Relaxed structures: TiPtGe

Biaxial strain was applied to TiPtGe in the (110) plane. Positive strain is tensile. The atoms and the rest of the lattice relaxed, so that the only stress is the imposed one.

TiPtGe (F-43m), relaxed in optB86b-vdW (VASP):
{"group": "F-43m", "cell": {"a": 5.966}, "sites": [["Ge", "4b", 0, 0, 0.5], ["Pt", "4c", 0.25, 0.25, 0.25], ["Ti", "4a", 0, 0, 0]]}

TiPtGe (F-43m), -3% biaxial strain in the (110) plane, relaxed in optB86b-vdW (VASP):
{"group": "Imm2", "cell": {"a": 4.092, "b": 4.33, "c": 5.787}, "sites": [["Ge", "2a", 0, 0, 0.5071], ["Pt", "2b", 0, 0.5, 0.7494], ["Ti", "2a", 0, 0, 0.9935]]}

TiPtGe (F-43m), -3% biaxial strain in the (110) plane, relaxed in mBEEF (VASP):
{"group": "Imm2", "cell": {"a": 4.056, "b": 4.279, "c": 5.736}, "sites": [["Ge", "2a", 0, 0, 0.5052], ["Pt", "2b", 0, 0.5, 0.7501], ["Ti", "2a", 0, 0, 0.9947]]}

TiPtGe (F-43m), -1.5% biaxial strain in the (110) plane, relaxed in optB86b-vdW (VASP):
{"group": "Imm2", "cell": {"a": 4.155, "b": 4.275, "c": 5.876}, "sites": [["Ge", "2a", 0, 0, 0.5036], ["Pt", "2b", 0, 0.5, 0.7497], ["Ti", "2a", 0, 0, 0.9967]]}

TiPtGe (F-43m), -1.5% biaxial strain in the (110) plane, relaxed in mBEEF (VASP):
{"group": "Imm2", "cell": {"a": 4.118, "b": 4.238, "c": 5.824}, "sites": [["Ge", "2a", 0, 0, 0.5043], ["Pt", "2b", 0, 0.5, 0.7498], ["Ti", "2a", 0, 0, 0.9958]]}

TiPtGe (F-43m), +1.5% biaxial strain in the (110) plane, relaxed in optB86b-vdW (VASP):
{"group": "Imm2", "cell": {"a": 4.161, "b": 4.282, "c": 6.055}, "sites": [["Ge", "2a", 0, 0, 0.5037], ["Pt", "2b", 0, 0.5, 0.7497], ["Ti", "2a", 0, 0, 0.9966]]}

TiPtGe (F-43m), +1.5% biaxial strain in the (110) plane, relaxed in mBEEF (VASP):
{"group": "Imm2", "cell": {"a": 4.128, "b": 4.244, "c": 6.002}, "sites": [["Ge", "2a", 0, 0, 0.5022], ["Pt", "2b", 0, 0.5, 0.7503], ["Ti", "2a", 0, 0, 0.9975]]}

TiPtGe (F-43m), +3% biaxial strain in the (110) plane, relaxed in optB86b-vdW (VASP):
{"group": "Imm2", "cell": {"a": 4.101, "b": 4.345, "c": 6.145}, "sites": [["Ge", "2a", 0, 0, 0.5075], ["Pt", "2b", 0, 0.5, 0.7494], ["Ti", "2a", 0, 0, 0.993]]}

TiPtGe (F-43m), +3% biaxial strain in the (110) plane, relaxed in mBEEF (VASP):
{"group": "Imm2", "cell": {"a": 4.072, "b": 4.307, "c": 6.09}, "sites": [["Ge", "2a", 0, 0, 0.4942], ["Pt", "2b", 0, 0.5, 0.25], ["Ti", "2a", 0, 0, 0.0058]]}

TiPtGe (F-43m), +3% biaxial strain in the (110) plane, other dimensions held, relaxed in optB86b-vdW (VASP):
{"group": "Imm2", "cell": {"a": 4.219, "b": 4.345, "c": 6.145}, "sites": [["Ge", "2a", 0, 0, 0.5035], ["Pt", "2b", 0, 0.5, 0.7497], ["Ti", "2a", 0, 0, 0.9968]]}

TiPtGe (F-43m), +3% biaxial strain in the (110) plane, other dimensions held, relaxed in mBEEF (VASP):
{"group": "Imm2", "cell": {"a": 4.181, "b": 4.307, "c": 6.09}, "sites": [["Ge", "2a", 0, 0, 0.4982], ["Pt", "2b", 0, 0.5, 0.25], ["Ti", "2a", 0, 0, 0.0018]]}
